Relaxed structures: Sn2GeSe6

In a sheet of Sn2GeSe6, every Se atom was replaced by S or Te. Each began in the structure of Sn2GeSe6, and the atoms and the in-plane lattice relaxed within its symmetry.

A sheet of Sn2GeSe6, relaxed in PBE (GPAW):
9
Lattice="6.5601 0 0 -3.2801 5.6812 0 0 0 16.1234" pbc="T T F"
Se 2.082 0 6.497
Se -1.041 1.803 6.497
Se 2.239 3.878 6.497
Ge 0 0 8.062
Sn 3.28 1.894 8.062
Sn 0 3.787 8.062
Se 4.478 0 9.626
Se 1.041 1.803 9.626
Se -2.239 3.878 9.626

A sheet of Sn2GeSe6, relaxed in r2SCAN+D3(BJ) (VASP):
9
Lattice="6.4911 0 0 -3.2455 5.6214 0 0 0 16.1234" pbc="T T F"
Se 2.062 0 6.515
Se -1.031 1.786 6.515
Se 2.215 3.836 6.515
Ge 0 0 8.062
Sn 3.246 1.874 8.062
Sn 0 3.748 8.062
Se 4.429 0 9.608
Se 1.031 1.786 9.608
Se -2.215 3.836 9.608

A sheet of Sn2GeS6, relaxed in PBE (GPAW):
9
Lattice="6.258 0 0 -3.129 5.4196 0 0 0 15.9713" pbc="T T F"
S 1.979 0 6.536
S -0.99 1.714 6.536
S 2.139 3.706 6.536
Ge 0 0 7.986
Sn 3.129 1.807 7.986
Sn 0 3.613 7.986
S 4.279 0 9.435
S 0.99 1.714 9.435
S -2.139 3.706 9.435

A sheet of Sn2GeS6, relaxed in r2SCAN+D3(BJ) (VASP):
9
Lattice="6.193 0 0 -3.0965 5.3633 0 0 0 15.9713" pbc="T T F"
S 1.958 0 6.55
S -0.979 1.696 6.55
S 2.117 3.667 6.55
Ge 0 0 7.986
Sn 3.097 1.788 7.986
Sn 0 3.576 7.986
S 4.235 0 9.421
S 0.979 1.696 9.421
S -2.117 3.667 9.421

A sheet of Sn2GeS6, relaxed in LDA (CP2K):
9
Lattice="6.1179 0 0 -3.059 5.2983 0 0 0 15.9713" pbc="T T F"
S 1.931 0 6.55
S -0.965 1.672 6.55
S 2.094 3.626 6.55
Ge 0 0 7.986
Sn 3.059 1.766 7.986
Sn 0 3.532 7.986
S 4.187 0 9.421
S 0.965 1.672 9.421
S -2.094 3.626 9.421

A sheet of Sn2GeTe6, relaxed in PBE (GPAW):
9
Lattice="6.9621 0 0 -3.481 6.0293 0 0 0 16.4054" pbc="T T F"
Te 2.219 0 6.425
Te -1.109 1.921 6.425
Te 2.372 4.108 6.425
Ge 0 0 8.203
Sn 3.481 2.01 8.203
Sn 0 4.02 8.203
Te 4.743 0 9.98
Te 1.109 1.921 9.98
Te -2.372 4.108 9.98

A sheet of Sn2GeTe6, relaxed in LDA (CP2K):
9
Lattice="6.8195 0 0 -3.4098 5.9059 0 0 0 16.4054" pbc="T T F"
Te 2.183 0 6.446
Te -1.092 1.891 6.446
Te 2.318 4.015 6.446
Ge 0 0 8.203
Sn 3.41 1.969 8.203
Sn 0 3.937 8.203
Te 4.636 0 9.96
Te 1.092 1.891 9.96
Te -2.318 4.015 9.96

A sheet of Sn2GeS6, held on the lattice of Sn2GeSe6, relaxed in PBE (GPAW):
9
Lattice="6.5606 0 0 -3.2803 5.6817 0 0 0 16.1234" pbc="T T F"
S 2.081 0 6.668
S -1.041 1.802 6.668
S 2.24 3.879 6.668
Ge 0 0 8.062
Sn 3.28 1.894 8.062
Sn 0 3.788 8.062
S 4.479 0 9.456
S 1.041 1.802 9.456
S -2.24 3.879 9.456

A sheet of Sn2GeS6, held on the lattice of Sn2GeSe6, relaxed in LDA (CP2K):
9
Lattice="6.4083 0 0 -3.2041 5.5497 0 0 0 16.1234" pbc="T T F"
S 2.027 0 6.676
S -1.014 1.756 6.676
S 2.19 3.794 6.676
Ge 0 0 8.062
Sn 3.204 1.85 8.062
Sn 0 3.7 8.062
S 4.381 0 9.447
S 1.014 1.756 9.447
S -2.19 3.794 9.447
